Relaxed structures from a DFT study of Pb on Si's site in SiC (F-43m)

They can include metastable forms and reference structures, such as a clean host or a free molecule. Learned potentials proposed many of the starting structures, and made any amorphous part.

A periodic cell (C36PbSi35), relaxed in r2SCAN:
72
Lattice="0 -4.3567 8.7134 8.7134 0 4.3567 -4.3567 8.7134 0" pbc="T T T"
Pb -4.356 8.712 0.001
C -1.084 3.268 1.09
C 1.239 1.233 1.234
Si 2.222 0.012 2.217
Si 0.019 2.22 2.212
Si -2.178 4.358 2.181
Si 2.183 4.37 2.185
Si -0.001 6.534 2.179
C 1.092 -1.087 3.263
C -1.08 1.095 3.252
C 3.301 1.096 3.298
C 1.104 3.297 3.289
C -1.088 5.445 3.268
C 3.261 5.462 3.276
C 1.09 7.626 3.272
Si 0.003 0.014 4.34
Si -2.172 2.175 4.347
Si 6.501 2.223 4.346
Si 4.372 0.004 4.372
Si 2.19 2.187 4.364
Si 0.003 4.354 4.359
Si 4.345 4.375 4.359
Si -2.176 6.535 4.356
Si 2.136 6.502 4.375
C 3.27 -1.091 5.445
C 1.098 1.087 5.438
C -1.067 3.256 5.419
C -3.268 5.441 5.446
C 5.445 5.45 5.449
C 5.457 1.093 5.453
C 3.27 3.276 5.454
C 1.058 5.419 5.457
C 3.122 7.479 5.594
Si -0.01 -2.141 6.493
Si 2.183 0 6.531
Si 0.007 2.168 6.528
Si 4.358 2.183 6.539
Si -2.144 4.339 6.493
Si 2.17 4.349 6.546
Si -0.009 6.53 6.538
Si 6.5 -0.009 6.574
Si 4.345 6.496 6.578
C -3.123 3.118 7.479
C 1.099 -1.101 7.62
C 5.415 -1.094 7.64
C -1.059 1.056 7.618
C 3.266 1.091 7.623
C 1.08 3.259 7.626
C 5.447 3.268 7.627
C -1.105 5.439 7.619
C 3.261 5.415 7.656
Si 6.523 -2.179 8.711
Si 2.218 -2.143 8.724
Si 0.016 -0.015 8.71
Si 4.358 0.003 8.712
Si -2.139 2.136 8.701
Si 2.175 2.175 8.714
Si 4.353 4.343 8.728
Si -0.017 4.355 8.7
C 5.409 -3.266 9.777
C 3.284 -1.054 9.81
C 7.622 -1.065 9.765
C 1.088 1.087 9.803
C 5.452 1.071 9.769
C -1.093 3.265 9.8
C 3.263 3.259 9.814
Si 4.355 -2.164 10.893
Si 6.538 0.003 10.878
Si 4.367 2.14 10.857
Si 2.136 4.369 10.855
C 7.477 -3.121 11.835
C 5.422 -1.052 11.979

A periodic cell (C36PbSi35, charge +2), relaxed in r2SCAN:
72
Lattice="0 -4.3567 8.7134 8.7134 0 4.3567 -4.3567 8.7134 0" pbc="T T T"
C -1.095 3.251 1.084
C 0.629 0.617 1.567
Si -2.183 4.352 2.184
Si -0.021 6.516 2.152
Si 2.176 -0.117 2.297
Si -0.112 2.164 2.275
C 1.108 3.24 3.24
C 3.262 5.445 3.239
C 1.083 7.657 3.237
C 3.265 1.077 3.26
C -1.07 5.43 3.271
C 1.176 -1.168 3.447
C -1.164 1.176 3.417
Si 2.057 6.43 4.175
Si 6.464 2.246 4.337
Si 0.019 4.327 4.315
Si 0.003 0.024 4.379
Si 4.362 0.01 4.37
Si 2.189 2.171 4.353
Si 4.34 4.375 4.368
Si -2.122 6.481 4.441
C 1.107 1.093 5.447
C 5.46 1.099 5.442
C -1.033 3.272 5.421
C 3.268 3.27 5.44
C 1.132 5.465 5.43
C 3.307 -1.096 5.47
C -3.269 5.409 5.475
C 5.446 5.458 5.451
C 8.114 -0.609 5.934
Si -0.033 -2.118 6.432
Si 4.401 -2.156 6.513
Si 2.2 0.014 6.511
Si 0.021 2.17 6.53
Si 4.358 2.189 6.535
Si -2.114 4.322 6.463
Si 2.206 4.359 6.534
Si 6.551 0.119 6.634
Si 4.478 6.548 6.654
C -3.058 3.039 7.413
C 1.067 -1.106 7.592
C 5.466 -1.082 7.59
C -1.054 1.041 7.604
C 3.263 1.09 7.614
C 1.088 3.278 7.614
C 5.433 3.28 7.631
C -1.086 5.423 7.583
C 3.272 5.467 7.615
Si 2.285 -2.081 8.53
Si 6.531 -2.159 8.684
Si -0.001 -0.024 8.71
Si 4.358 -0.007 8.666
Si -2.124 2.105 8.701
Si 2.171 2.182 8.696
Si -0.02 4.348 8.693
Si 4.352 4.364 8.706
Si 6.494 2.222 8.77
C 5.385 -3.243 9.731
C 3.236 -1.114 9.777
C 7.601 -1.049 9.753
C 5.415 1.047 9.772
C 1.082 1.083 9.783
C -1.108 3.261 9.795
C 3.254 3.276 9.793
Si 4.356 2.113 10.803
Si 2.096 4.396 10.779
Si 4.334 -2.186 10.878
Si 2.145 -0.025 10.852
Si 6.519 -0.001 10.875
C 7.394 -3.049 11.753
C 5.385 -1.046 11.961
Pb 4.339 4.351 12.687

A periodic cell (C36PbSi35, charge +1, atomic moments summing to 0.5 μB), relaxed in r2SCAN:
72
Lattice="0 -4.3567 8.7134 8.7134 0 4.3567 -4.3567 8.7134 0" pbc="T T T"
C -1.099 3.254 1.088
C 0.76 0.752 1.532
Si -2.19 4.357 2.181
Si -0.026 6.516 2.151
Si 2.209 -0.085 2.308
Si -0.082 2.199 2.292
C 3.253 5.418 3.21
C 1.048 7.641 3.208
C 3.293 1.087 3.281
C 1.107 3.266 3.261
C -1.082 5.427 3.268
C 1.197 -1.144 3.446
C -1.138 1.191 3.419
Si 2.063 6.437 4.212
Si 6.47 2.241 4.333
Si 0.011 4.337 4.336
Si 0.019 0.034 4.383
Si 4.379 -0.002 4.37
Si 2.194 2.178 4.357
Si 4.332 4.383 4.353
Si -2.118 6.486 4.44
C 5.476 1.091 5.442
C -1.053 3.265 5.425
C 3.274 3.274 5.443
C 1.079 5.425 5.436
C 5.439 5.468 5.442
C 3.312 -1.101 5.478
C 1.117 1.094 5.46
C -3.273 5.411 5.467
C 8.245 -0.482 5.974
Si -0.03 -2.131 6.443
Si 2.197 -0.007 6.527
Si 0.018 2.174 6.528
Si 4.36 2.18 6.532
Si -2.132 4.322 6.471
Si 2.194 4.369 6.526
Si 0.036 6.538 6.525
Si 6.593 0.126 6.623
Si 4.493 6.589 6.637
C -3.078 3.039 7.403
C 1.061 -1.124 7.603
C 5.484 -1.081 7.575
C -1.056 1.045 7.602
C 3.264 1.081 7.614
C 1.088 3.278 7.614
C 5.43 3.276 7.627
C -1.11 5.416 7.595
C 3.279 5.487 7.597
Si 2.191 -2.178 8.609
Si 6.536 -2.156 8.678
Si -0.003 -0.026 8.707
Si 4.347 -0.034 8.662
Si -2.133 2.115 8.691
Si 2.166 2.174 8.692
Si -0.031 4.345 8.687
Si 4.349 4.369 8.695
Si 6.492 2.217 8.768
C 5.38 -3.239 9.719
C 3.215 -1.14 9.769
C 7.612 -1.051 9.753
C 5.412 1.029 9.757
C 1.077 1.077 9.779
C -1.118 3.259 9.788
C 3.249 3.274 9.783
Si 4.349 2.089 10.791
Si 2.072 4.389 10.771
Si 4.334 -2.18 10.876
Si 2.151 -0.025 10.856
Si 6.523 -0.002 10.869
C 7.393 -3.062 11.747
C 5.394 -1.045 11.959
Pb 4.21 4.225 12.693

A periodic cell (C72PbSi71), relaxed in r2SCAN:
144
Lattice="-8.7134 -6.535 6.535 -8.7134 -6.535 -6.535 8.7134 -6.535 6.535" pbc="T T T"
Si -6.496 -6.523 -4.315
C -7.627 -7.624 -3.27
C -5.418 -5.436 -3.236
Si -10.897 -8.722 -2.169
Si -6.538 -8.712 -2.178
Si -8.714 -6.535 -2.179
Si -4.348 -6.532 -2.163
C -11.987 -9.804 -1.084
C -7.624 -9.806 -1.088
C -3.297 -9.771 -1.098
C -9.801 -7.627 -1.091
C -5.456 -7.617 -1.087
C -3.258 -5.449 -1.081
Si -10.897 -10.894 -0.001
Si -6.533 -10.895 -0.003
Si -2.219 -10.849 -0.012
Si -8.714 -8.717 -0.002
Si -4.368 -8.7 -0.003
Si -0.001 -8.713 -0.001
Si -6.545 -6.535 0
Si -2.169 -6.536 0.001
Si -4.367 -4.372 0.003
Si -0.001 -4.355 -0.001
Si -2.22 -2.219 0.013
Pb 0 0 0
C -9.805 -14.15 1.083
C -11.987 -11.978 1.089
C -7.624 -11.987 1.081
C -3.265 -11.981 1.089
C -9.807 -9.804 1.084
C -5.443 -9.806 1.082
C -1.088 -9.804 1.088
C -7.63 -7.628 1.089
C -3.259 -7.623 1.082
C 1.087 -7.625 1.091
C -5.455 -5.455 1.087
C -1.085 -5.446 1.092
C -3.296 -3.299 1.098
C 1.089 -3.266 1.087
C 1.239 -11.83 1.241
C -1.24 -1.241 1.241
Si -10.898 -13.067 2.174
Si -6.533 -13.07 2.173
Si -2.218 -13.082 2.219
Si -13.063 -10.884 2.186
Si -8.716 -10.905 2.161
Si -4.355 -10.891 2.177
Si 0.012 -10.85 2.22
Si -10.89 -8.71 2.176
Si -6.532 -8.721 2.166
Si -2.175 -8.712 2.178
Si 2.182 -8.702 2.187
Si -8.714 -6.535 2.178
Si -4.346 -6.538 2.165
Si 0.001 -6.536 2.182
Si -2.182 -4.369 2.185
Si 2.176 -4.358 2.176
Si -0.012 -2.22 2.218
C -9.807 -16.304 3.237
C -7.622 -9.833 3.234
C -5.417 -7.634 3.235
C -11.986 -14.152 3.265
C -7.623 -14.154 3.264
C -3.298 -14.167 3.298
C -9.807 -11.982 3.263
C -5.443 -11.986 3.263
C -1.088 -11.982 3.265
C -11.974 -9.797 3.27
C -3.26 -9.806 3.264
C 1.094 -9.771 3.3
C -9.802 -7.623 3.269
C -1.09 -7.622 3.271
C 3.273 -7.618 3.269
C -3.272 -5.451 3.27
C 1.093 -5.45 3.27
C -1.094 -3.299 3.298
C 3.26 -3.263 3.262
Si -10.897 -15.237 4.349
Si -6.532 -10.901 4.347
Si -8.703 -8.753 4.315
Si -4.347 -8.719 4.35
Si -6.495 -6.548 4.314
Si 4.347 -4.349 4.349
Si -6.539 -15.246 4.357
Si -8.716 -13.068 4.352
Si -4.368 -13.071 4.369
Si -10.891 -10.892 4.358
Si -2.174 -10.892 4.358
Si 2.181 -10.884 4.369
Si 0 -8.698 4.373
Si 4.358 -8.713 4.358
Si -2.181 -6.536 4.359
Si 2.182 -6.535 4.359
Si -4.36 -4.358 4.357
Si 0 -4.373 4.37
C -7.474 -7.775 5.293
C -7.625 -16.339 5.447
C -9.8 -14.159 5.442
C -7.629 -11.979 5.44
C -3.259 -11.988 5.446
C 1.084 -11.978 5.447
C -9.803 -9.799 5.446
C -5.418 -9.833 5.435
C -3.271 -7.623 5.445
C 5.448 -7.623 5.446
C -5.451 -5.446 5.446
C 3.272 -5.445 5.444
C -5.457 -14.155 5.453
C -1.091 -9.798 5.45
C 3.272 -9.801 5.452
C 1.092 -7.617 5.454
C -1.092 -5.452 5.452
Si -6.495 -17.386 6.548
Si -4.348 -15.233 6.537
Si -6.547 -13.067 6.534
Si -2.168 -13.068 6.534
Si -4.346 -10.903 6.53
Si 0.001 -10.887 6.536
Si -6.494 -8.754 6.522
Si -2.181 -8.709 6.534
Si 2.183 -8.71 6.536
Si -4.361 -6.534 6.534
Si -0.001 -6.535 6.534
Si 4.359 -6.534 6.535
C -5.418 -16.305 7.633
C -3.259 -14.149 7.62
C -5.454 -11.982 7.614
C -1.086 -11.976 7.624
C -3.271 -9.799 7.619
C 1.092 -9.797 7.623
C -5.449 -7.623 7.624
C 3.272 -7.624 7.625
Si -4.367 -13.066 8.698
Si -2.182 -10.882 8.703
Si 2.176 -10.893 8.712
Si -4.359 -8.712 8.712
Si 0 -8.697 8.698
Si 4.347 -8.721 8.72
C -3.296 -11.971 9.77
C 1.088 -11.982 9.804
C 3.259 -9.806 9.807
Si -2.219 -13.057 10.85
Si -0.011 -10.85 10.85
C -1.24 -11.828 11.829

A periodic cell (C36PbSi35), relaxed in HSE06:
72
Lattice="0 -4.3567 8.7134 8.7134 0 4.3567 -4.3567 8.7134 0" pbc="T T T"
C -1.083 3.265 1.085
C 1.24 1.237 1.238
Si 2.223 0.012 2.221
Si 0.019 2.226 2.216
Si -2.174 4.358 2.177
Si 2.184 4.374 2.188
Si 0 6.536 2.18
C -1.078 1.094 3.25
C 1.091 -1.09 3.262
C 3.3 1.097 3.301
C 1.106 3.3 3.292
C -1.089 5.446 3.266
C 3.265 5.464 3.276
C 1.089 7.628 3.274
Si 0.007 0.015 4.338
Si -2.169 2.176 4.343
Si 6.494 2.224 4.346
Si 4.37 0.003 4.375
Si 2.189 2.187 4.367
Si 0.003 4.359 4.359
Si 4.343 4.375 4.361
Si -2.176 6.534 4.356
Si 2.132 6.497 4.373
Pb 4.356 8.712 4.355
C 3.267 -1.091 5.447
C 1.098 1.087 5.44
C -1.064 3.254 5.417
C -3.27 5.44 5.445
C 5.446 5.45 5.446
C 5.458 1.09 5.454
C 3.27 3.273 5.456
C 1.057 5.421 5.462
C 3.119 7.473 5.596
Si 4.343 -2.185 6.541
Si -0.01 -2.138 6.487
Si 2.181 -0.002 6.534
Si 0.01 2.171 6.528
Si 4.36 2.182 6.538
Si -2.14 4.34 6.489
Si 2.171 4.348 6.545
Si 6.498 -0.011 6.578
Si 4.346 6.491 6.579
C -3.118 3.114 7.474
C 1.095 -1.102 7.622
C 5.413 -1.096 7.642
C -1.056 1.055 7.614
C 3.264 1.093 7.622
C 1.084 3.26 7.628
C 5.451 3.267 7.622
C -1.107 5.437 7.623
C 3.26 5.412 7.657
Si 6.523 -2.18 8.71
Si 2.22 -2.139 8.725
Si 0.017 -0.012 8.712
Si 4.353 0.004 8.711
Si -2.134 2.133 8.701
Si 2.176 2.177 8.717
Si 4.357 4.339 8.726
Si -0.017 4.353 8.701
C 5.407 -3.263 9.776
C 3.283 -1.054 9.814
C 7.621 -1.062 9.762
C 1.09 1.089 9.805
C 5.455 1.07 9.764
C -1.094 3.266 9.802
C 3.266 3.261 9.815
Si 4.353 -2.164 10.895
Si 6.537 0.004 10.877
Si 4.369 2.136 10.852
Si 2.132 4.368 10.852
C 7.473 -3.116 11.83
C 5.42 -1.05 11.976

A periodic cell (C36PbSi35, charge +2), relaxed in HSE06:
72
Lattice="0 -4.3567 8.7134 8.7134 0 4.3567 -4.3567 8.7134 0" pbc="T T T"
C -1.095 3.255 1.083
C 0.631 0.619 1.557
Si -2.183 4.352 2.186
Si -0.023 6.517 2.154
Si 2.175 -0.115 2.294
Si -0.11 2.164 2.268
C 1.109 3.24 3.236
C 3.259 5.447 3.246
C 1.082 7.657 3.24
C 3.266 1.078 3.257
C -1.07 5.429 3.274
C 1.176 -1.17 3.443
C -1.167 1.181 3.412
Si 2.054 6.431 4.178
Si 2.189 2.169 4.349
Si 6.468 2.243 4.337
Si 0.024 4.326 4.315
Si 0.004 0.028 4.365
Si 4.36 0.012 4.371
Si 4.34 4.373 4.369
Si -2.122 6.48 4.444
C 1.104 1.093 5.444
C 5.459 1.1 5.44
C -1.032 3.276 5.421
C 3.267 3.267 5.44
C 1.133 5.466 5.432
C 3.307 -1.096 5.472
C -3.272 5.407 5.477
C 5.444 5.455 5.453
C 8.111 -0.612 5.923
Si -0.03 -2.113 6.431
Si 4.401 -2.158 6.516
Si 2.197 0.016 6.509
Si 0.018 2.169 6.53
Si 4.358 2.188 6.536
Si -2.117 4.322 6.466
Si 2.205 4.356 6.535
Si 6.552 0.119 6.63
Si 4.474 6.549 6.651
C -3.066 3.043 7.417
C 1.071 -1.107 7.595
C 5.467 -1.082 7.588
C -1.057 1.044 7.607
C 3.263 1.089 7.616
C 1.086 3.276 7.614
C 5.432 3.28 7.633
C -1.087 5.423 7.586
C 3.27 5.466 7.614
Si 2.288 -2.08 8.531
Si 6.534 -2.157 8.685
Si 0 -0.022 8.709
Si 4.359 -0.011 8.666
Si -2.128 2.106 8.704
Si 2.17 2.181 8.697
Si -0.021 4.346 8.695
Si 4.348 4.364 8.707
Si 6.491 2.223 8.775
C 5.388 -3.244 9.729
C 7.606 -1.043 9.749
C 3.237 -1.117 9.778
C 5.412 1.046 9.773
C 1.081 1.083 9.786
C -1.108 3.26 9.795
C 3.254 3.275 9.795
Si 4.352 2.112 10.807
Si 2.097 4.394 10.782
Si 4.34 -2.187 10.879
Si 2.149 -0.024 10.852
Si 6.521 0 10.875
C 7.404 -3.054 11.753
C 5.389 -1.046 11.963
Pb 4.342 4.352 12.693

A periodic cell (C36PbSi35, charge +1, net moment 1 μB), relaxed in HSE06:
72
Lattice="0 -4.3567 8.7134 8.7134 0 4.3567 -4.3567 8.7134 0" pbc="T T T"
C -1.1 3.258 1.085
C 0.764 0.756 1.521
Si -2.19 4.357 2.182
Si -0.027 6.516 2.153
Si 2.21 -0.085 2.304
Si -0.082 2.201 2.287
C 3.252 5.417 3.216
C 1.048 7.643 3.21
C 3.293 1.087 3.28
C 1.109 3.265 3.259
C -1.082 5.426 3.27
C 1.197 -1.145 3.443
C -1.142 1.195 3.413
Si 2.059 6.436 4.212
Si 6.472 2.239 4.334
Si 0.015 4.336 4.334
Si 0.018 0.037 4.37
Si 4.377 -0.001 4.371
Si 2.192 2.175 4.356
Si 4.332 4.381 4.354
Si -2.118 6.485 4.441
C 5.473 1.092 5.442
C -1.052 3.267 5.425
C 3.271 3.272 5.444
C 1.079 5.425 5.437
C 5.438 5.464 5.443
C 3.311 -1.101 5.48
C 1.112 1.092 5.458
C -3.275 5.41 5.469
C 8.244 -0.481 5.962
Si -0.029 -2.127 6.442
Si 2.194 -0.006 6.527
Si 0.016 2.173 6.529
Si 4.359 2.179 6.534
Si -2.133 4.322 6.473
Si 2.194 4.369 6.528
Si 0.037 6.537 6.528
Si 6.595 0.125 6.616
Si 4.491 6.592 6.63
C -3.085 3.041 7.407
C 1.065 -1.127 7.607
C 5.487 -1.08 7.573
C -1.059 1.046 7.604
C 3.263 1.08 7.617
C 1.089 3.276 7.614
C 5.428 3.276 7.629
C -1.11 5.417 7.597
C 3.281 5.489 7.594
Si 2.19 -2.183 8.614
Si 6.54 -2.154 8.677
Si -0.002 -0.025 8.705
Si 4.346 -0.039 8.661
Si -2.135 2.114 8.695
Si 2.165 2.174 8.695
Si -0.03 4.345 8.687
Si 4.345 4.371 8.695
Si 6.49 2.218 8.772
C 5.383 -3.239 9.716
C 3.215 -1.145 9.77
C 7.615 -1.046 9.75
C 5.409 1.027 9.757
C 1.076 1.078 9.78
C -1.115 3.259 9.787
C 3.251 3.276 9.787
Si 4.345 2.086 10.794
Si 2.071 4.388 10.773
Si 4.339 -2.182 10.877
Si 2.152 -0.024 10.856
Si 6.523 -0.002 10.869
C 7.4 -3.067 11.749
C 5.396 -1.046 11.961
Pb 4.222 4.234 12.701

A periodic cell (C36PbSi35), relaxed in DD-RSH-CAM:
72
Lattice="0 -4.3567 8.7134 8.7134 0 4.3567 -4.3567 8.7134 0" pbc="T T T"
C -1.083 3.265 1.084
C 1.245 1.241 1.242
Si 2.224 0.012 2.222
Si 0.019 2.227 2.216
Si -2.174 4.358 2.177
Si 2.184 4.374 2.188
Si 0 6.536 2.18
C -1.078 1.094 3.25
C 1.091 -1.09 3.262
C 3.3 1.097 3.302
C 1.106 3.3 3.293
C -1.089 5.446 3.266
C 3.265 5.464 3.276
C 1.089 7.628 3.274
Si 0.007 0.015 4.338
Si -2.169 2.176 4.343
Si 6.493 2.225 4.346
Si 4.37 0.003 4.375
Si 2.189 2.188 4.367
Si 0.003 4.359 4.359
Si 4.342 4.375 4.361
Si -2.176 6.534 4.356
Si 2.131 6.497 4.373
Pb 4.356 8.712 4.355
C 3.267 -1.091 5.447
C 1.098 1.087 5.44
C -1.064 3.254 5.417
C -3.27 5.439 5.444
C 5.446 5.449 5.446
C 5.458 1.09 5.454
C 3.27 3.273 5.456
C 1.057 5.421 5.462
C 3.114 7.469 5.601
Si 4.343 -2.185 6.541
Si -0.01 -2.138 6.487
Si 2.181 -0.002 6.534
Si 0.01 2.171 6.528
Si 4.36 2.182 6.539
Si -2.14 4.34 6.488
Si 2.171 4.348 6.545
Si 6.498 -0.011 6.578
Si 4.346 6.49 6.58
C -3.113 3.11 7.469
C 1.095 -1.102 7.622
C 5.412 -1.096 7.642
C -1.056 1.055 7.614
C 3.264 1.093 7.622
C 1.084 3.26 7.628
C 5.451 3.267 7.622
C -1.107 5.437 7.622
C 3.26 5.412 7.657
Si 6.523 -2.18 8.71
Si 2.22 -2.139 8.725
Si 0.018 -0.012 8.712
Si 4.353 0.004 8.711
Si -2.133 2.133 8.701
Si 2.177 2.177 8.717
Si 4.357 4.338 8.726
Si -0.017 4.353 8.7
C 5.406 -3.263 9.776
C 3.283 -1.053 9.814
C 7.621 -1.062 9.762
C 1.09 1.089 9.805
C 5.455 1.069 9.763
C -1.094 3.266 9.802
C 3.266 3.261 9.815
Si 4.353 -2.164 10.895
Si 6.537 0.004 10.877
Si 4.369 2.135 10.851
Si 2.131 4.368 10.852
C 7.468 -3.111 11.825
C 5.419 -1.049 11.976

A periodic cell (C36PbSi35, charge +2), relaxed in DD-RSH-CAM:
72
Lattice="0 -4.3567 8.7134 8.7134 0 4.3567 -4.3567 8.7134 0" pbc="T T T"
C -1.096 3.255 1.083
C 0.631 0.619 1.569
Si -2.183 4.352 2.186
Si -0.023 6.516 2.154
Si 2.176 -0.118 2.296
Si -0.113 2.165 2.27
C 1.11 3.24 3.236
C 3.259 5.445 3.245
C 1.081 7.658 3.239
C 3.266 1.078 3.257
C -1.07 5.428 3.274
C 1.177 -1.171 3.445
C -1.168 1.183 3.414
Si 2.055 6.433 4.178
Si 2.189 2.169 4.35
Si 6.468 2.244 4.336
Si 0.023 4.326 4.314
Si 0.004 0.028 4.365
Si 4.36 0.011 4.371
Si 4.339 4.373 4.369
Si -2.122 6.479 4.445
C 1.104 1.093 5.444
C 5.458 1.101 5.44
C -1.032 3.276 5.421
C 3.267 3.267 5.44
C 1.134 5.466 5.431
C 3.307 -1.096 5.472
C -3.272 5.406 5.478
C 5.444 5.455 5.453
C 8.11 -0.612 5.934
Si -0.03 -2.113 6.431
Si 4.402 -2.157 6.515
Si 2.198 0.016 6.509
Si 0.019 2.169 6.53
Si 4.358 2.189 6.536
Si -2.116 4.322 6.466
Si 2.205 4.356 6.534
Si 6.551 0.121 6.631
Si 4.477 6.548 6.653
C -3.059 3.037 7.411
C 1.071 -1.106 7.594
C 5.468 -1.083 7.588
C -1.056 1.043 7.606
C 3.263 1.089 7.616
C 1.086 3.277 7.614
C 5.432 3.28 7.633
C -1.085 5.422 7.584
C 3.27 5.466 7.613
Si 2.288 -2.081 8.53
Si 6.534 -2.157 8.685
Si 0 -0.023 8.709
Si 4.359 -0.011 8.665
Si -2.127 2.105 8.704
Si 2.17 2.181 8.697
Si -0.021 4.346 8.694
Si 4.348 4.365 8.706
Si 6.49 2.224 8.776
C 5.387 -3.245 9.728
C 7.606 -1.043 9.749
C 3.238 -1.117 9.778
C 5.411 1.046 9.773
C 1.081 1.084 9.786
C -1.108 3.26 9.795
C 3.255 3.275 9.795
Si 4.352 2.112 10.807
Si 2.097 4.394 10.781
Si 4.34 -2.187 10.878
Si 2.148 -0.025 10.85
Si 6.52 0 10.874
C 7.397 -3.048 11.747
C 5.388 -1.045 11.963
Pb 4.342 4.352 12.691

A periodic cell (C36PbSi35, charge +1, net moment 1 μB), relaxed in DD-RSH-CAM:
72
Lattice="0 -4.3567 8.7134 8.7134 0 4.3567 -4.3567 8.7134 0" pbc="T T T"
C -1.099 3.258 1.085
C 0.761 0.752 1.53
Si -2.19 4.356 2.183
Si -0.026 6.516 2.153
Si 2.21 -0.088 2.306
Si -0.084 2.2 2.288
C 3.253 5.416 3.215
C 1.047 7.645 3.21
C 3.293 1.086 3.279
C 1.109 3.265 3.258
C -1.081 5.426 3.271
C 1.197 -1.146 3.444
C -1.143 1.196 3.415
Si 2.058 6.435 4.208
Si 6.471 2.24 4.334
Si 0.015 4.336 4.333
Si 0.018 0.037 4.369
Si 4.376 0 4.371
Si 2.191 2.175 4.355
Si 4.332 4.381 4.355
Si -2.117 6.484 4.442
C 5.472 1.093 5.441
C -1.051 3.268 5.424
C 3.27 3.271 5.443
C 1.08 5.426 5.438
C 5.438 5.463 5.443
C 3.311 -1.101 5.48
C 1.112 1.092 5.458
C -3.275 5.409 5.469
C 8.239 -0.486 5.97
Si -0.029 -2.127 6.442
Si 2.194 -0.005 6.527
Si 0.016 2.173 6.529
Si 4.358 2.18 6.534
Si -2.132 4.322 6.473
Si 2.195 4.369 6.528
Si 0.038 6.539 6.528
Si 6.592 0.127 6.618
Si 4.492 6.589 6.632
C -3.077 3.034 7.402
C 1.065 -1.125 7.606
C 5.487 -1.08 7.573
C -1.058 1.045 7.604
C 3.263 1.081 7.617
C 1.089 3.277 7.614
C 5.428 3.276 7.629
C -1.109 5.416 7.595
C 3.28 5.488 7.594
Si 2.191 -2.182 8.611
Si 6.54 -2.153 8.677
Si -0.001 -0.025 8.705
Si 4.347 -0.039 8.66
Si -2.134 2.113 8.695
Si 2.166 2.175 8.695
Si -0.03 4.345 8.686
Si 4.346 4.371 8.695
Si 6.49 2.219 8.773
C 5.383 -3.239 9.716
C 7.616 -1.045 9.75
C 3.215 -1.144 9.77
C 5.409 1.027 9.757
C 1.077 1.078 9.78
C -1.115 3.259 9.787
C 3.251 3.276 9.787
Si 4.346 2.086 10.794
Si 2.071 4.389 10.773
Si 4.338 -2.182 10.877
Si 2.152 -0.024 10.855
Si 6.524 -0.002 10.87
C 7.394 -3.06 11.744
C 5.395 -1.045 11.96
Pb 4.224 4.236 12.698
